Relaxed structures: InBi

The amount of Re in InBi was varied, by putting it in place of one In atom in cells of 32, 16 and 8 atoms. In each cell the atoms and the lattice relaxed.

InBi (P4/nmm), relaxed in WC (GPAW):
{"group": "P4/nmm", "origin": 2, "cell": {"a": 4.881, "c": 4.922}, "sites": [["Bi", "2c", 0.25, 0.25, 0.6092], ["In", "2a", 0.25, 0.75, 0]]}

InBi (P4/nmm), relaxed in HSE03 (our DFT code):
{"group": "P4/nmm", "origin": 2, "cell": {"a": 4.915, "c": 5.078}, "sites": [["Bi", "2c", 0.25, 0.25, 0.6251], ["In", "2a", 0.25, 0.75, 0]]}

Re substituting for In in InBi (P4/nmm), 6.25% Re, relaxed in PBEsol (our DFT code):
32
Lattice="10.3896 -0.014 0.0531 0.014 -9.7603 0.0395 -5.2424 -4.8326 -9.0067" pbc="T T T"
In 2.344 -12.101 -8.895
In -0.088 -9.811 -8.863
In -2.748 -7.063 -8.904
In 0.21 -4.839 -8.802
Bi 3.697 -5.124 -7.834
Bi -2.759 -9.633 -7.208
Bi 5.355 -12.319 -6.974
Bi 2.539 -9.705 -6.86
Bi -2.761 -4.867 -6.686
Bi -0.129 -12.295 -6.384
Bi -0.021 -7.118 -6.408
Bi 5.023 -7.502 -6.1
In 2.584 -2.539 -4.662
In -0.069 -9.713 -4.562
In -2.567 -7.359 -4.564
In 7.689 -12.133 -4.477
In 5.181 -10.139 -4.39
In 2.391 -7.196 -4.393
In -0.057 -4.788 -4.259
In 4.955 -4.757 -4.34
Bi 7.671 -4.853 -2.597
Bi 2.531 -9.717 -2.473
Bi 7.735 -9.662 -2.459
Bi 2.322 -4.868 -2.319
Bi 5.183 -7.39 -2.039
Bi 4.891 -2.456 -1.815
Bi -0.122 -7.581 -1.682
Bi -0.099 -1.8 -1.679
In 7.544 -2.771 -0.143
Re 1.082 -9.507 -0.008
In 2.865 -7.373 -0.03
In 10.208 -4.737 -0.027

Re substituting for In in InBi (P4/nmm), 6.25% Re, relaxed in HSE06 (our DFT code):
32
Lattice="10.0841 -0.0639 0.0965 0.0604 -10.1354 -0.0134 -5.1006 -5.0439 -9.4597" pbc="T T T"
In -2.425 -12.586 -9.398
In -0.135 -10.105 -9.36
In -2.747 -7.375 -9.307
In 0.162 -5.096 -9.216
In 2.296 -12.783 -9.123
Bi 3.66 -5.659 -8.32
Bi -2.718 -9.984 -7.711
Bi 2.406 -10.103 -7.538
Bi -2.529 -5.03 -7.194
Bi 5.067 -13.239 -7.148
Bi -0.045 -12.718 -6.641
Bi 0.022 -7.43 -6.564
Bi 4.65 -7.802 -6.144
In 5.028 -10.677 -4.883
In -0.055 -10.09 -4.89
In -2.578 -7.607 -4.873
In 7.464 -12.717 -4.719
In 2.43 -12.508 -4.589
In 4.838 -5.059 -4.609
In 0.036 -4.976 -4.636
In 2.196 -7.554 -4.323
Bi 7.506 -5.11 -2.92
Bi 7.534 -10.04 -2.806
Bi 2.401 -4.938 -2.692
Bi 2.737 -9.933 -2.432
Bi -0.006 -1.675 -1.874
Bi 5.1 -7.546 -1.79
Bi -0.21 -8.031 -1.655
Bi 4.836 -2.489 -1.716
In 7.563 -3.112 -0.452
In -0.073 -5.152 -0.229
Re 1.163 -9.891 -0.069

Re substituting for In in InBi (P4/nmm), 12.5% Re, relaxed in PBEsol (our DFT code):
{"group": "I4/mmm", "cell": {"a": 10.422, "c": 8.232}, "sites": [["Bi", "16n", 0, 0.2251, 0.2065], ["In", "2b", 0, 0, 0.5], ["In", "4c", 0, 0.5, 0], ["In", "8h", 0.2235, 0.2235, 0.5], ["Re", "2a", 0, 0, 0]]}

Re substituting for In in InBi (P4/nmm), 12.5% Re, relaxed in r2SCAN (our DFT code):
{"group": "I4/mmm", "cell": {"a": 10.621, "c": 8.351}, "sites": [["Bi", "16n", 0, 0.2204, 0.2038], ["In", "2b", 0, 0, 0.5], ["In", "4c", 0, 0.5, 0], ["In", "8h", 0.2212, 0.2212, 0.5], ["Re", "2a", 0, 0, 0]]}

Re substituting for In in InBi (P4/nmm), 12.5% Re, relaxed in HSE06 (our DFT code):
{"group": "I4/mmm", "cell": {"a": 10.612, "c": 8.297}, "sites": [["Bi", "16n", 0, 0.2194, 0.204], ["In", "2b", 0, 0, 0.5], ["In", "4c", 0, 0.5, 0], ["In", "8h", 0.2224, 0.2224, 0.5], ["Re", "2a", 0, 0, 0]]}

Re substituting for In in InBi (P4/nmm), 25% Re, relaxed in PBEsol (our DFT code):
{"group": "I-42m", "cell": {"a": 6.009, "c": 11.826}, "sites": [["Bi", "8i", 0.1995, 0.1995, 0.1911], ["In", "2b", 0, 0, 0.5], ["In", "4c", 0, 0.5, 0], ["Re", "2a", 0, 0, 0]]}

Re substituting for In in InBi (P4/nmm), 25% Re, relaxed in WC (GPAW):
{"group": "I-42m", "cell": {"a": 6.001, "c": 11.922}, "sites": [["Bi", "8i", 0.2008, 0.2008, 0.1894], ["In", "2b", 0, 0, 0.5], ["In", "4c", 0, 0.5, 0], ["Re", "2a", 0, 0, 0]]}

Re substituting for In in InBi (P4/nmm), 25% Re, relaxed in r2SCAN (our DFT code):
{"group": "I-42m", "cell": {"a": 6.108, "c": 12.61}, "sites": [["Bi", "8i", 0.2133, 0.2133, 0.1663], ["In", "2b", 0, 0, 0.5], ["In", "4c", 0, 0.5, 0], ["Re", "2a", 0, 0, 0]]}

Re substituting for In in InBi (P4/nmm), 25% Re, relaxed in HSE03 (our DFT code):
{"group": "I-42m", "cell": {"a": 6.095, "c": 12.112}, "sites": [["Bi", "8i", 0.2069, 0.2069, 0.1771], ["In", "2b", 0, 0, 0.5], ["In", "4c", 0, 0.5, 0], ["Re", "2a", 0, 0, 0]]}

Re substituting for In in InBi (P4/nmm), 25% Re, relaxed in HSE06 (our DFT code):
{"group": "I-42m", "cell": {"a": 6.096, "c": 12.216}, "sites": [["Bi", "8i", 0.2089, 0.2089, 0.1733], ["In", "2b", 0, 0, 0.5], ["In", "4c", 0, 0.5, 0], ["Re", "2a", 0, 0, 0]]}
